Relaxed structures: BaSrTi2O6

Biaxial strain was applied to BaSrTi2O6 in the (110) plane. Positive strain is tensile. The atoms and the rest of the lattice relaxed, so that the only stress is the imposed one.

BaSrTi2O6 (P4mm), -2% biaxial strain in the (110) plane, relaxed in PBEsol (Quantum ESPRESSO):
{"group": "Cmm2", "cell": {"a": 5.445, "b": 5.624, "c": 7.785}, "sites": [["Ba", "2b", 0, 0.5, 0.2859], ["O", "2a", 0, 0, 0.2861], ["O", "2a", 0, 0, 0.7861], ["O", "4c", 0.25, 0.25, 0.0276], ["O", "4c", 0.25, 0.25, 0.5446], ["Sr", "2b", 0, 0.5, 0.7859], ["Ti", "2a", 0, 0, 0.0312], ["Ti", "2a", 0, 0, 0.5404]]}

BaSrTi2O6 (P4mm), -1% biaxial strain in the (110) plane, relaxed in PBEsol (Quantum ESPRESSO):
{"group": "Cmm2", "cell": {"a": 5.501, "b": 5.589, "c": 7.865}, "sites": [["Ba", "2b", 0, 0.5, 0.2886], ["O", "2a", 0, 0, 0.2805], ["O", "2a", 0, 0, 0.7835], ["O", "4c", 0.25, 0.25, 0.0245], ["O", "4c", 0.25, 0.25, 0.5414], ["Sr", "2b", 0, 0.5, 0.79], ["Ti", "2a", 0, 0, 0.0378], ["Ti", "2a", 0, 0, 0.5479]]}

BaSrTi2O6 (P4mm), +1% biaxial strain in the (110) plane, relaxed in PBEsol (Quantum ESPRESSO):
{"group": "Cmm2", "cell": {"a": 5.526, "b": 5.612, "c": 8.024}, "sites": [["Ba", "2b", 0, 0.5, 0.7087], ["O", "2a", 0, 0, 0.219], ["O", "2a", 0, 0, 0.7254], ["O", "4c", 0.25, 0.25, 0.4606], ["O", "4c", 0.25, 0.25, 0.9778], ["Sr", "2b", 0, 0.5, 0.2055], ["Ti", "2a", 0, 0, 0.4463], ["Ti", "2a", 0, 0, 0.9584]]}

BaSrTi2O6 (P4mm), +2% biaxial strain in the (110) plane, relaxed in PBEsol (Quantum ESPRESSO):
{"group": "Cmm2", "cell": {"a": 5.497, "b": 5.667, "c": 8.103}, "sites": [["Ba", "2b", 0, 0.5, 0.7073], ["O", "2a", 0, 0, 0.2201], ["O", "2a", 0, 0, 0.7284], ["O", "4c", 0.25, 0.25, 0.4612], ["O", "4c", 0.25, 0.25, 0.9788], ["Sr", "2b", 0, 0.5, 0.2031], ["Ti", "2a", 0, 0, 0.4438], ["Ti", "2a", 0, 0, 0.9573]]}

BaSrTi2O6 (P4mm), +2% biaxial strain in the (110) plane, other dimensions held, relaxed in PBEsol (Quantum ESPRESSO):
{"group": "Cmm2", "cell": {"a": 5.556, "b": 5.667, "c": 8.103}, "sites": [["Ba", "2b", 0, 0.5, 0.7071], ["O", "2a", 0, 0, 0.2204], ["O", "2a", 0, 0, 0.7287], ["O", "4c", 0.25, 0.25, 0.4612], ["O", "4c", 0.25, 0.25, 0.9788], ["Sr", "2b", 0, 0.5, 0.2027], ["Ti", "2a", 0, 0, 0.4437], ["Ti", "2a", 0, 0, 0.9572]]}
